Relaxed structures: ZnGa2O4

One point defect at a time was put into ZnGa2O4: Zn vacancy; Ga-on-Zn antisite; Ga vacancy. The perfect cell has 28 atoms. Its lattice was held, and the atoms relaxed.

A neutral Zn vacancy in ZnGa2O4 (Fd-3m), 28-atom cell, spin-polarized, relaxed in r2SCAN (VASP):
{"group": "P-4m2", "cell": {"a": 5.903, "c": 8.348}, "sites": [["Ga", "4j", 0, 0.2519, 0.377], ["Ga", "4k", 0.2574, 0.5, 0.1263], ["O", "4j", 0, 0.2251, 0.6157], ["O", "4j", 0, 0.2937, 0.1394], ["O", "4k", 0.2282, 0.5, 0.3671], ["O", "4k", 0.2744, 0.5, 0.8857], ["Zn", "1c", 0.5, 0.5, 0.5], ["Zn", "2g", 0, 0.5, 0.7523]]}

A neutral Ga-on-Zn antisite in ZnGa2O4 (Fd-3m), 28-atom cell, spin-polarized, relaxed in r2SCAN (VASP):
{"group": "P-4m2", "cell": {"a": 5.903, "c": 8.348}, "sites": [["Ga", "1a", 0, 0, 0], ["Ga", "4j", 0, 0.2499, 0.3765], ["Ga", "4k", 0.2529, 0.5, 0.1249], ["O", "4j", 0, 0.2264, 0.6139], ["O", "4j", 0, 0.2672, 0.1318], ["O", "4k", 0.2254, 0.5, 0.3612], ["O", "4k", 0.2725, 0.5, 0.8868], ["Zn", "1c", 0.5, 0.5, 0.5], ["Zn", "2g", 0, 0.5, 0.7494]]}

A neutral Ga-on-Zn antisite in ZnGa2O4 (Fd-3m), 28-atom cell, spin-polarized, relaxed in PBEsol (VASP):
{"group": "P-4m2", "cell": {"a": 5.906, "c": 8.352}, "sites": [["Ga", "1a", 0, 0, 0], ["Ga", "4j", 0, 0.2499, 0.3766], ["Ga", "4k", 0.253, 0.5, 0.1249], ["O", "4j", 0, 0.2268, 0.6141], ["O", "4j", 0, 0.2667, 0.1317], ["O", "4k", 0.2258, 0.5, 0.3614], ["O", "4k", 0.2721, 0.5, 0.8867], ["Zn", "1c", 0.5, 0.5, 0.5], ["Zn", "2g", 0, 0.5, 0.7493]]}

A neutral Ga vacancy in ZnGa2O4 (Fd-3m), 28-atom cell, spin-polarized, relaxed in r2SCAN (VASP):
{"group": "P2/m", "cell": {"a": 5.903, "b": 5.903, "c": 8.348, "beta": 90.0}, "sites": [["Ga", "1b", 0, 0.5, 0], ["Ga", "1e", 0.5, 0.5, 0], ["Ga", "1g", 0.5, 0, 0.5], ["Ga", "4o", 0.2488, 0.2486, 0.7478], ["O", "2m", 0.0315, 0, 0.7548], ["O", "2m", 0.478, 0, 0.7409], ["O", "2n", 0.0237, 0.5, 0.7603], ["O", "2n", 0.4773, 0.5, 0.7662], ["O", "4o", 0.2488, 0.2736, 0.9894], ["O", "4o", 0.2797, 0.2444, 0.5138], ["Zn", "2m", 0.2501, 0, 0.1259], ["Zn", "2n", 0.2503, 0.5, 0.3689]]}
